Computed properties of RuAl6 (R-3)

This crystal was modelled from AgAl6 (R-3; itself made from Al by substitution) by replacing Ag by Ru.

We optimised the atoms and lattice with plane-wave PBEsol, keeping the symmetry. For comparison we relaxed it with the machine-learned potential PET-MAD-S 1.6 and r2SCAN.

Computing times, on virtual CPUs of a shared Intel Xeon (Granite Rapids) server
Method | k-points | One run
PBEsol | 8×8×8 | 27 s on 1 CPU
r2SCAN | 8×8×8 | 32 s on 1 CPU
PET-MAD-S 1.6 | n/a | under 1 s on 1 CPU
One run is the wall time to compute the 7-atom cell from scratch, at fixed geometry with those k-points, plus any analysis of its bands, orbitals and charges, which differs between methods.

The density of states is a broadened average over interpolated bands, and can be 20% or more from the value at the Fermi level itself. The resistivity is only the part that phonons cause in a perfect, ordered crystal, by the Boltzmann equation with harmonic phonons and no thermal expansion. In tests, half of 39 compounds measured 1.2 to 2 times PBEsol's, in part from their defects. A third measured more, carbides often several times as much, and a few somewhat less. The mean over directions is the inverse of the mean conductivity, and is near a polycrystal's value.

data_RuAl6
_symmetry_space_group_name_H-M 'R-3'
_symmetry_Int_Tables_number 148
_cell_length_a 7.228
_cell_length_b 7.228
_cell_length_c 6.914
_cell_angle_alpha 90
_cell_angle_beta 90
_cell_angle_gamma 120
loop_
_atom_site_label
_atom_site_fract_x
_atom_site_fract_y
_atom_site_fract_z
Al1 0.0556 0.2385 0.1723
Ru1 0 0 0.5

Formation energy (eV/atom): PBEsol gives −0.264, PET-MAD-S 1.6 gives −0.319, r2SCAN gives −0.297
Volume per atom (Å³): PBEsol gives 14.90, PET-MAD-S 1.6 gives 14.57, r2SCAN gives 14.84
Resistivity from phonons at 300 K (mean over directions), in μΩ cm: PBEsol gives 19.60
Bulk modulus (GPa): PBEsol gives 122, PET-MAD-S 1.6 gives 119, r2SCAN gives 129
Density of states at E_F (states/eV per atom): PBEsol gives 0.27, r2SCAN gives 0.25

It has no band gap in PBEsol, and the states at the Fermi level are mainly Al p and Ru d.

At 0 K, PBEsol finds no imaginary vibration in a supercell of 189 atoms.